Relaxed structures: TaNb2CN2

Biaxial strain was applied to TaNb2CN2 in the (0001) plane. Positive strain is tensile. The atoms and the rest of the lattice relaxed, so that the only stress is the imposed one.

TaNb2CN2 (P3m1), +0.5% biaxial strain in the (0001) plane, relaxed in PBEsol (VASP):
{"group": "P3m1", "cell": {"a": 2.978, "c": 8.54}, "sites": [["C", "1b", "1/3", "2/3", 0.9996], ["N", "1b", "1/3", "2/3", 0.3369], ["N", "1b", "1/3", "2/3", 0.6638], ["Nb", "1c", "2/3", "1/3", 0.1656], ["Nb", "1c", "2/3", "1/3", 0.4994], ["Ta", "1c", "2/3", "1/3", 0.8347]]}

TaNb2CN2 (P3m1), +1% biaxial strain in the (0001) plane, relaxed in PBEsol (VASP):
{"group": "P3m1", "cell": {"a": 2.992, "c": 8.526}, "sites": [["C", "1b", "1/3", "2/3", 0.9995], ["N", "1b", "1/3", "2/3", 0.337], ["N", "1b", "1/3", "2/3", 0.6638], ["Nb", "1c", "2/3", "1/3", 0.1656], ["Nb", "1c", "2/3", "1/3", 0.4994], ["Ta", "1c", "2/3", "1/3", 0.8347]]}

TaNb2CN2 (P3m1), +1.5% biaxial strain in the (0001) plane, relaxed in PBEsol (VASP):
{"group": "P3m1", "cell": {"a": 3.007, "c": 8.513}, "sites": [["C", "1b", "1/3", "2/3", 0.9995], ["N", "1b", "1/3", "2/3", 0.337], ["N", "1b", "1/3", "2/3", 0.6637], ["Nb", "1c", "2/3", "1/3", 0.1656], ["Nb", "1c", "2/3", "1/3", 0.4994], ["Ta", "1c", "2/3", "1/3", 0.8348]]}

TaNb2CN2 (P3m1), +1.5% biaxial strain in the (0001) plane, other dimensions held, relaxed in PBEsol (VASP):
{"group": "P3m1", "cell": {"a": 3.007, "c": 8.554}, "sites": [["C", "1b", "1/3", "2/3", 0.9995], ["N", "1b", "1/3", "2/3", 0.3371], ["N", "1b", "1/3", "2/3", 0.6638], ["Nb", "1c", "2/3", "1/3", 0.1655], ["Nb", "1c", "2/3", "1/3", 0.4994], ["Ta", "1c", "2/3", "1/3", 0.8348]]}
